Computed properties of Ge2Mg2SeTe3 (P3m1)

This crystal was modelled from Sn2Hg2SeTe3 (P3m1; itself made from Ga2SeS by substitution) by replacing Hg by Zn, then replacing Sn by Ge, then replacing Zn by Mg.

Method
VASP relaxed the cell in r2SCAN+rVV10, with PBE PAW potentials (Mg, Ge_d, Se, Te), a 500 eV cutoff, Gaussian smearing of 0.1 eV.

Computing times, on virtual CPUs of a shared Intel Xeon server
Method | k-points | One run
r2SCAN+rVV10 (VASP) | 10×10×2 | 3.6 min on 6 CPUs
MS-B86bl (VASP) | 10×10×2 | 6.4 min on 2 CPUs
One run is the wall time to compute the 8-atom cell from scratch, at fixed geometry with those k-points, plus any analysis of its bands, orbitals and charges, which differs between methods.

A machine-learned potential finds that this structure, once disturbed, distorts and gains at least 114 meV per atom. The density of states is a broadened average over interpolated bands, and can be 20% or more from the value at the Fermi level itself.

Structure
data_Ge2Mg2SeTe3
_symmetry_space_group_name_H-M 'P3m1'
_symmetry_Int_Tables_number 156
_cell_length_a 4.159
_cell_length_b 4.159
_cell_length_c 17.199
_cell_angle_alpha 90
_cell_angle_beta 90
_cell_angle_gamma 120
loop_
_atom_site_label
_atom_site_fract_x
_atom_site_fract_y
_atom_site_fract_z
Se1 0.3333 0.6667 0.3508
Ge1 0.3333 0.6667 0.651
Ge2 0.3333 0.6667 0.8365
Te1 0 0 0.9203
Te2 0.3333 0.6667 0.1055
Te3 0 0 0.5676
Mg1 0 0 0.3953
Mg2 0 0 0.173

Properties
Formation energy (eV/atom): r2SCAN+rVV10 gives −0.370
Volume per atom (Å³): r2SCAN+rVV10 gives 32.21
Density of states at E_F (states/eV per atom): r2SCAN+rVV10 gives 0.18

It has no band gap in r2SCAN+rVV10, and the states at the Fermi level are mainly Te p and Ge p.